Relaxed structures: Re3Se4Cl

Sheets with different numbers of (001) layers were taken from layered Re3Se4Cl, stacked as in the bulk. Each sheet stands free in vacuum, and its atoms and in-plane lattice relaxed.

Re3Se4Cl (P-1), relaxed in PBE+D3(BJ):
{"group": "P-1", "cell": {"a": 6.573, "b": 6.617, "c": 8.786, "alpha": 76.59, "beta": 69.9, "gamma": 86.39}, "sites": [["Cl", "2i", 0.3614, 0.7943, 0.0049], ["Re", "2i", 0.1062, 0.2423, 0.4631], ["Re", "2i", 0.1607, 0.63, 0.2794], ["Re", "2i", 0.2296, 0.537, 0.5693], ["Se", "2i", 0.0393, 0.3373, 0.1879], ["Se", "2i", 0.1711, 0.1673, 0.7382], ["Se", "2i", 0.2937, 0.9001, 0.3889], ["Se", "2i", 0.4784, 0.4051, 0.3055]]}

A sheet of Re3Se4Cl (P-1), 1 layer, relaxed in PBE+D3(BJ):
16
Lattice="6.5716 -0.0152 0 -0.4312 6.585 0 0 0 20.9606" pbc="T T F"
Cl 2.296 1.325 6.498
Se 0.523 4.005 7.978
Se 6.154 0.586 8.578
Re 1.735 1.909 8.698
Se 3.806 3.368 8.891
Se 2.632 6.521 9.586
Re 6.127 2.717 9.931
Re 1.766 4.132 10.182
Re 0.825 0.6 10.779
Re 3.035 2 11.03
Se 6.1 4.78 11.374
Se 5.356 1.348 12.07
Re 0.856 2.823 12.262
Se 3.008 4.131 12.383
Se 2.068 0.727 12.983
Cl 0.295 3.407 14.462

A sheet of Re3Se4Cl (P-1), 2 layers, relaxed in PBE+D3(BJ):
32
Lattice="6.5708 -0.0102 0 -0.4261 6.5948 0 0 0 29.0007" pbc="T T F"
Cl 2.266 1.328 6.498
Se 0.499 4.016 7.969
Se 6.117 0.599 8.572
Re 1.701 1.916 8.695
Se 3.77 3.38 8.885
Se 2.595 6.533 9.589
Re 6.092 2.734 9.922
Re 1.731 4.139 10.179
Re 0.782 0.604 10.775
Re 2.995 2.004 11.028
Se 6.064 4.793 11.378
Se 5.314 1.38 12.041
Re 0.819 2.823 12.251
Se 2.967 4.131 12.388
Se 2.025 0.725 12.98
Cl 0.274 3.393 14.463
Cl 4.915 6.089 14.537
Se 3.59 2.163 16.021
Se 2.222 5.351 16.613
Re 4.796 0.064 16.75
Se 0.301 1.508 16.96
Se 5.695 4.679 17.623
Re 2.619 0.883 17.973
Re 4.833 2.284 18.226
Re 3.457 5.343 18.822
Re 6.094 0.144 19.079
Se 2.593 2.95 19.412
Se 1.418 6.103 20.115
Re 3.914 0.972 20.306
Se 6.068 2.278 20.429
Se 4.69 5.466 21.032
Cl 3.348 1.559 22.503
